Relaxed structures: AuSbS2

In AuSbS2, every S atom was replaced by O, Se or Te. Each began in the structure of AuSbS2, and the atoms and the lattice relaxed within its symmetry.

AuSbSe2 (P3m1), held on the lattice of AuSbS2, relaxed in PBEsol (VASP):
{"group": "P3m1", "cell": {"a": 4.458, "c": 5.853}, "sites": [["Au", "1b", "1/3", "2/3", 0.3521], ["Sb", "1a", 0, 0, 0.0307], ["Se", "1a", 0, 0, 0.4887], ["Se", "1b", "1/3", "2/3", 0.8786]]}
